Relaxed structures: Fe6CoNi5

Biaxial strain was applied to Fe6CoNi5 in the (001) plane. Positive strain is tensile. The atoms and the rest of the lattice relaxed, so that the only stress is the imposed one.

Fe6CoNi5 (P4/mmm), +1% biaxial strain in the (001) plane, spin-polarized, relaxed in PBEsol (VASP):
{"group": "P4/mmm", "cell": {"a": 3.539, "c": 10.403}, "sites": [["Co", "1b", 0, 0, 0.5], ["Fe", "2f", 0, 0.5, 0], ["Fe", "4i", 0, 0.5, 0.3348], ["Ni", "1d", 0.5, 0.5, 0.5], ["Ni", "2g", 0, 0, 0.1671], ["Ni", "2h", 0.5, 0.5, 0.1675]]}

Fe6CoNi5 (P4/mmm), +2% biaxial strain in the (001) plane, spin-polarized, relaxed in PBEsol (VASP):
{"group": "P4/mmm", "cell": {"a": 3.574, "c": 10.278}, "sites": [["Co", "1b", 0, 0, 0.5], ["Fe", "2f", 0, 0.5, 0], ["Fe", "4i", 0, 0.5, 0.3351], ["Ni", "1d", 0.5, 0.5, 0.5], ["Ni", "2g", 0, 0, 0.1673], ["Ni", "2h", 0.5, 0.5, 0.1677]]}

Fe6CoNi5 (P4/mmm), +3% biaxial strain in the (001) plane, spin-polarized, relaxed in PBEsol (VASP):
{"group": "P4/mmm", "cell": {"a": 3.609, "c": 10.157}, "sites": [["Co", "1b", 0, 0, 0.5], ["Fe", "2f", 0, 0.5, 0], ["Fe", "4i", 0, 0.5, 0.3354], ["Ni", "1d", 0.5, 0.5, 0.5], ["Ni", "2g", 0, 0, 0.1675], ["Ni", "2h", 0.5, 0.5, 0.1679]]}

Fe6CoNi5 (P4/mmm), +3% biaxial strain in the (001) plane, other dimensions held, spin-polarized, relaxed in PBEsol (VASP):
{"group": "P4/mmm", "cell": {"a": 3.609, "c": 10.525}, "sites": [["Co", "1b", 0, 0, 0.5], ["Fe", "2f", 0, 0.5, 0], ["Fe", "4i", 0, 0.5, 0.3353], ["Ni", "1d", 0.5, 0.5, 0.5], ["Ni", "2g", 0, 0, 0.1673], ["Ni", "2h", 0.5, 0.5, 0.1679]]}
